Monoclinic K2Li4Mn2O5 from first principles

The starting structure is that of K2Na4Co2O5 (P21/c), with Co replaced by Mn, and Na replaced by Li.

VASP relaxed the atoms and the lattice in PBE+U, with PBE PAW potentials (Li_sv, O, K_sv, Mn_pv), a 520 eV cutoff, Gaussian smearing of 0.05 eV, U = 3.9 eV on Mn d and 4×4×3 k-points along the computed cell's own vectors. r2SCAN was run once at that geometry, with no U, from the same starting spins. The spins are collinear and spin–orbit coupling is left out, so no moment has an orbital part. An atom's moment is the part within a sphere round it, so the atoms' moments needn't add up to the cell's. In a test, such moments on V to Ni lay typically 0.2 to 0.4 μB from measured ordered moments. In a test, a search of spin orders like the one below ended with antiparallel spins for three in four known antiferromagnets, and with parallel ones for seven in eight ferromagnets.

Computing times, on virtual CPUs of a shared Intel Xeon server
Method | k-points | Work | Runs | Total CPU time
PBE+U (VASP) | 4×4×3 | 1 cell of 26 atoms, relaxed | 6 | 4.2 h
r2SCAN (VASP) | 4×4×3 | 1 cell of 26 atoms, fixed geometry | 1 | 94 min
A total includes any relaxation, mostly from another method's geometry, and further runs for band edges, spin states, other properties or references, whose cells and meshes can differ.

The atoms moved far, or the cell changed much in shape, as it relaxed. So its bonds may not be those of the starting structure. The PBE+U formation energy is against the pure elements, each relaxed by the same method but with no U on Mn. It includes the fitted corrections of Wang et al. (2021) that the Materials Project uses: −0.687 eV for each O and −1.668 eV for each Mn. In a test on known compounds, such values lay typically 0.05 eV per atom from measured enthalpies, and over 0.18 in one case of ten. It doesn't show whether the crystal is stable against other compounds.

The crystal is monoclinic (P21/c). Its 26-atom cell in JSON:
{"lattice_angstrom": [[6.9547, 0.0, -0.1266], [0.0, 5.9666, 0.0], [-7.138, 0.0, 9.2876]], "species": ["Li", "Li", "Li", "Li", "Li", "Li", "Li", "Li", "O", "O", "O", "O", "O", "O", "O", "O", "O", "O", "K", "K", "K", "K", "Mn", "Mn", "Mn", "Mn"], "fractional": [[0.2981, 0.5344, 0.7252], [0.2981, 0.9656, 0.2252], [0.7019, 0.4656, 0.2748], [0.7019, 0.0344, 0.7748], [0.6261, 0.0645, 0.2308], [0.6261, 0.4355, 0.7308], [0.3739, 0.9355, 0.7692], [0.3739, 0.5645, 0.2692], [0.5002, 0.2551, 0.3068], [0.2458, 0.7588, 0.3345], [0.5002, 0.2449, 0.8068], [0.2458, 0.7412, 0.8345], [0.4998, 0.7449, 0.6932], [0.7542, 0.2412, 0.6655], [0.4998, 0.7551, 0.1932], [0.7542, 0.2588, 0.1655], [0.0, 0.5, 0.5], [0.0, 0.0, 0.0], [0.7686, 0.7933, 0.5883], [0.7686, 0.7067, 0.0883], [0.2314, 0.2067, 0.4117], [0.2314, 0.2933, 0.9117], [0.794, 0.2995, 0.5185], [0.206, 0.7005, 0.4815], [0.794, 0.2005, 0.0185], [0.206, 0.7995, 0.9815]]}

Spin moments in μB, in the same order of atoms:
PBE+U: 0.00 0.00 0.00 0.00 0.00 0.00 0.00 0.00 0.05 −0.02 0.05 −0.02 −0.05 0.02 −0.05 0.02 0.00 0.00 0.01 0.01 −0.01 −0.01 4.43 −4.43 4.43 −4.43
r2SCAN: 0.00 0.00 0.00 0.00 0.00 0.00 0.00 0.00 0.09 −0.05 0.09 −0.05 −0.09 0.05 −0.09 0.05 0.00 0.00 0.01 0.01 −0.01 −0.01 4.27 −4.26 4.27 −4.26

Net spin moment of the 26-atom cell: PBE+U gives 0.00 μB, r2SCAN gives 0.00 μB
Formation energy: PBE+U gives −1.794 eV/atom
Volume: PBE+U gives 14.62 Å³ per atom

In PBE+U the state given has antiparallel spins that cancel, and a gap at the computed k-points. Its spins started with sizes of 5 μB on Mn. The crystal was first relaxed from a start with parallel spins, and two other patterns of signs were then tried at that geometry. The lower lay 24 meV per atom of Mn below the first state, so it was relaxed in its turn and is the one given. The first had parallel spins, with a net moment of 20.00 μB for this cell. An order that wasn't tried may lie lower. The relaxation kept the symmetry of the atoms and their starting spins. Any distortions of under 0.02 Å were then averaged out.